Cubic CaLaAuCu from first principles

This crystal was modelled from CaLaAuZn (F-43m) by replacing Zn by Cu.

Our DFT code relaxed the cell in r2SCAN, with our DFT code's soft PAW datasets, plane waves to 500 eV, Gaussian smearing of 0.1 eV. A copy was also relaxed with PBEsol (our DFT code).

Computing times, on virtual CPUs of a shared AMD EPYC server
Method | k-points | One run
r2SCAN (our DFT code) | 9×9×9 | 30 s on 1 CPU
PBEsol (our DFT code) | 9×9×9 | 16 s on 1 CPU
SCAN (GPAW) | 9×9×9 | not given
One run is the wall time to compute the 4-atom cell from scratch, at fixed geometry with those k-points, plus any analysis of its bands, orbitals and charges, which differs between methods.

The plasma energy is the unscreened one, from the bands' slopes on the Fermi surface, which was sampled on a fine grid of its own, and not on the k-mesh. It is not the plasmon's energy, which is shifted by transitions between bands. Among metals that have been measured, Drude fits to optical data mostly come within 10% of such values for simple and noble metals. They are up to about 40% lower for transition metals and their compounds, and lower still for strongly correlated ones. Spin-orbit coupling can matter with Au: in tests on metals with 5d elements, it lowered the plasma energy by 5% typically and 17% at most. The resistivity is only the part that phonons cause in a perfect, ordered crystal, by the Boltzmann equation with harmonic phonons and no thermal expansion. In tests, half of 74 compounds measured 1.1 to 2 times r2SCAN's value, or 1.2 to 2.1 times PBEsol's, in part from their defects. A quarter measured more, carbides often several times as much, and a few about a third less than was computed. Spin-orbit coupling is left out, and can matter with Au: in tests with Ta, W, Re, Ir and Pt, leaving it out put the resistivity 4 to 36% low.

Method | Formation energy (eV/atom) | Volume per atom (Å³) | Resistivity from phonons at 300 K (mean over directions), in μΩ cm | Drude plasma energy (mean over directions), in eV
r2SCAN | −0.484 | 24.24 | 29.7 | 4.59
PBEsol | −0.429 | 23.34 | 29.1 | 4.48

It has no band gap in r2SCAN.

At 0 K, r2SCAN finds no imaginary vibration in a supercell of 32 atoms.

Cubic, F-43m (No. 216), with a = 7.293 Å
Ca 4a (0, 0, 0)
Cu 4d (1/4, 1/4, 3/4)
La 4b (0, 0, 1/2)
Au 4c (1/4, 1/4, 1/4)